BaMgCuAs2 (I-4m2)

The starting structure is a calculated one from the Alexandria database (agm005021249).

The geometry is from r2SCAN (VASP, 520 eV cutoff) under symmetry constraints. Single-point runs followed with the hybrid HSE06 (VASP). Values from PBEsol (GPAW) and the machine-learned potential MACE-MPA-0 follow a separate relaxation.

Computing times, on virtual CPUs of a shared Intel Xeon server
Method | k-points | One run
r2SCAN (VASP) | 9×9×9 | not given
r2SCAN (GPAW) | 9×9×9 | 3.6 min on 6 CPUs
PBEsol (GPAW) | 9×9×9 | 2.5 min on 2 CPUs
OFR2 (VASP) | 9×9×9 | not given
mBEEF (VASP) | 9×9×9 | not given
HSE06 (VASP) | 8×8×8 | not given
MACE-MPA-0 | n/a | under 1 s on 1 CPU
One run is the wall time to compute the 5-atom cell from scratch, at fixed geometry with those k-points, plus any analysis of its bands, orbitals and charges, which differs between methods. HSE06 (VASP) takes its exact exchange from every second k-point along each axis.

HSE06 tends to make a metal's bands too wide and its moments too large, so a GGA is often nearer to measurement. The density of states is a broadened average over interpolated bands, and can be 20% or more from the value at the Fermi level itself.

Formation energy (eV/atom): r2SCAN gives −0.824, PBEsol gives −0.677, MACE-MPA-0 gives −0.679
Volume per atom (Å³): r2SCAN gives 23.06, PBEsol gives 22.23, MACE-MPA-0 gives 23.90
Bulk modulus (GPa): MACE-MPA-0 gives 40
Density of states at E_F (states/eV per atom): r2SCAN gives 0.49, HSE06 gives 0.39, PBEsol gives 0.46

It has no band gap in r2SCAN, and the states at the Fermi level are mainly As p and Cu d. It has none in HSE06 either.

At 0 K, MACE-MPA-0 finds no imaginary vibration in a supercell of 20 atoms.

The crystal is tetragonal (I-4m2). Its primitive cell in extended XYZ format, in Å:
5
Lattice="0 -4.2171 0 -4.2171 0 0 2.1085 -2.1085 -6.4843" pbc="T T T"
Mg 0 -2.109 -3.242
Cu -2.109 -4.217 -3.242
As -2.109 -2.109 -1.764
As 0 -4.217 -4.72
Ba 0 0 0